Relaxed structures: SnSi3Ge4

In strained SnSi3Ge4, one Sn atom in 4 was replaced by Al, Ga or Sb. All runs used one cell of 32 atoms, in which the atoms and the lattice normal to the strained plane relaxed.

SnSi3Ge4 (Amm2), under -2% of biaxial strain in the (001) plane, relaxed in PBE (GPAW):
{"group": "Amm2", "cell": {"a": 3.979, "b": 7.976, "c": 11.713}, "sites": [["Ge", "2a", 0, 0, 0.1235], ["Ge", "2a", 0, 0, 0.639], ["Ge", "4e", 0.5, 0.2387, 0.8693], ["Si", "2b", 0.5, 0, 0.9984], ["Si", "4d", 0, 0.2493, 0.2501], ["Sn", "2b", 0.5, 0, 0.5004]]}

Al substituting for Sn in SnSi3Ge4 (Amm2), under -2% of biaxial strain in the (001) plane, 1 in 4, relaxed in PBE (GPAW):
{"group": "Imm2", "cell": {"a": 7.976, "b": 15.917, "c": 11.652}, "sites": [["Al", "2b", 0, 0.5, 0.5035], ["Ge", "4c", 0.2383, 0.5, 0.1313], ["Ge", "4c", 0.2492, 0, 0.1245], ["Ge", "4d", 0, 0.1241, 0.8767], ["Ge", "4d", 0, 0.1258, 0.3595], ["Ge", "4d", 0, 0.3748, 0.876], ["Ge", "4d", 0, 0.3835, 0.366], ["Ge", "8e", 0.2385, 0.2501, 0.1312], ["Si", "2a", 0, 0, 0.0037], ["Si", "2b", 0, 0.5, 0.001], ["Si", "4d", 0, 0.2497, 0.0011], ["Si", "8e", 0.2486, 0.3766, 0.7482], ["Si", "8e", 0.2486, 0.375, 0.2517], ["Sn", "2a", 0, 0, 0.4998], ["Sn", "4d", 0, 0.2524, 0.4988]]}

Ga substituting for Sn in SnSi3Ge4 (Amm2), under -2% of biaxial strain in the (001) plane, 1 in 4, relaxed in PBE (GPAW):
{"group": "Imm2", "cell": {"a": 7.976, "b": 15.917, "c": 11.64}, "sites": [["Ga", "2b", 0, 0.5, 0.5036], ["Ge", "4c", 0.2382, 0.5, 0.1314], ["Ge", "4c", 0.2498, 0, 0.1237], ["Ge", "4d", 0, 0.1242, 0.8766], ["Ge", "4d", 0, 0.1254, 0.3588], ["Ge", "4d", 0, 0.3748, 0.8759], ["Ge", "4d", 0, 0.3834, 0.3674], ["Ge", "8e", 0.2383, 0.2504, 0.1313], ["Si", "2a", 0, 0, 0.0031], ["Si", "2b", 0, 0.5, 0.0009], ["Si", "4d", 0, 0.2497, 0.0011], ["Si", "8e", 0.2481, 0.3752, 0.2521], ["Si", "8e", 0.2481, 0.3766, 0.7477], ["Sn", "2a", 0, 0, 0.4999], ["Sn", "4d", 0, 0.2517, 0.499]]}

Sb substituting for Sn in SnSi3Ge4 (Amm2), under -2% of biaxial strain in the (001) plane, 1 in 4, relaxed in PBE (GPAW):
{"group": "Imm2", "cell": {"a": 7.976, "b": 15.917, "c": 11.762}, "sites": [["Ge", "4c", 0.2327, 0, 0.1328], ["Ge", "4c", 0.2375, 0.5, 0.1303], ["Ge", "4d", 0, 0.1243, 0.3592], ["Ge", "4d", 0, 0.1258, 0.8767], ["Ge", "4d", 0, 0.372, 0.3605], ["Ge", "4d", 0, 0.3751, 0.8775], ["Ge", "8e", 0.2362, 0.2508, 0.1312], ["Sb", "2b", 0, 0.5, 0.4989], ["Si", "2a", 0, 0, 0.9981], ["Si", "2b", 0, 0.5, 0.0014], ["Si", "4d", 0, 0.2502, 0.0014], ["Si", "8e", 0.2471, 0.3739, 0.7496], ["Si", "8e", 0.2477, 0.1241, 0.7497], ["Sn", "2a", 0, 0, 0.4996], ["Sn", "4d", 0, 0.2479, 0.5016]]}
